Relaxed structures: Nb3Ir

In Nb3Ir, one Nb atom in 24 was replaced by Cu or Pd. All runs used one cell of 32 atoms, in which the atoms and the lattice relaxed.

Cu substituting for Nb in Nb3Ir (Pm-3n), 1 in 24, relaxed in r2SCAN:
{"group": "I-4m2", "cell": {"a": 10.253, "c": 10.281}, "sites": [["Cu", "2a", 0, 0, 0], ["Ir", "8i", 0, 0.2499, 0.8722], ["Ir", "8i", 0, 0.2504, 0.3741], ["Nb", "2b", 0, 0, 0.5], ["Nb", "2c", 0, 0.5, 0.25], ["Nb", "2d", 0, 0.5, 0.75], ["Nb", "4e", 0, 0, 0.2512], ["Nb", "4f", 0, 0.5, 0.0003], ["Nb", "16j", 0.1244, 0.2461, 0.1228], ["Nb", "16j", 0.1259, 0.2493, 0.6233]]}

Cu substituting for Nb in Nb3Ir (Pm-3n), 1 in 24, relaxed in PBEsol:
{"group": "I-4m2", "cell": {"a": 10.182, "c": 10.204}, "sites": [["Cu", "2a", 0, 0, 0], ["Ir", "8i", 0, 0.2503, 0.8727], ["Ir", "8i", 0, 0.2504, 0.3741], ["Nb", "2b", 0, 0, 0.5], ["Nb", "2c", 0, 0.5, 0.25], ["Nb", "2d", 0, 0.5, 0.75], ["Nb", "4e", 0, 0, 0.2508], ["Nb", "4f", 0, 0.5, 0.0004], ["Nb", "16j", 0.1245, 0.2462, 0.1229], ["Nb", "16j", 0.1257, 0.2492, 0.6233]]}

Pd substituting for Nb in Nb3Ir (Pm-3n), 1 in 24, relaxed in r2SCAN:
{"group": "I-4m2", "cell": {"a": 10.265, "c": 10.297}, "sites": [["Ir", "8i", 0, 0.2495, 0.3736], ["Ir", "8i", 0, 0.2527, 0.871], ["Nb", "2b", 0, 0, 0.5], ["Nb", "2c", 0, 0.5, 0.25], ["Nb", "2d", 0, 0.5, 0.75], ["Nb", "4e", 0, 0, 0.2518], ["Nb", "4f", 0, 0.5, 0.0006], ["Nb", "16j", 0.125, 0.2473, 0.1233], ["Nb", "16j", 0.1257, 0.2492, 0.6231], ["Pd", "2a", 0, 0, 0]]}

Pd substituting for Nb in Nb3Ir (Pm-3n), 1 in 24, relaxed in PBEsol:
{"group": "I-4m2", "cell": {"a": 10.191, "c": 10.224}, "sites": [["Ir", "8i", 0, 0.2497, 0.3738], ["Ir", "8i", 0, 0.2529, 0.8714], ["Nb", "2b", 0, 0, 0.5], ["Nb", "2c", 0, 0.5, 0.25], ["Nb", "2d", 0, 0.5, 0.75], ["Nb", "4e", 0, 0, 0.2517], ["Nb", "4f", 0, 0.5, 0.0005], ["Nb", "16j", 0.1251, 0.2471, 0.1234], ["Nb", "16j", 0.1256, 0.2492, 0.6231], ["Pd", "2a", 0, 0, 0]]}
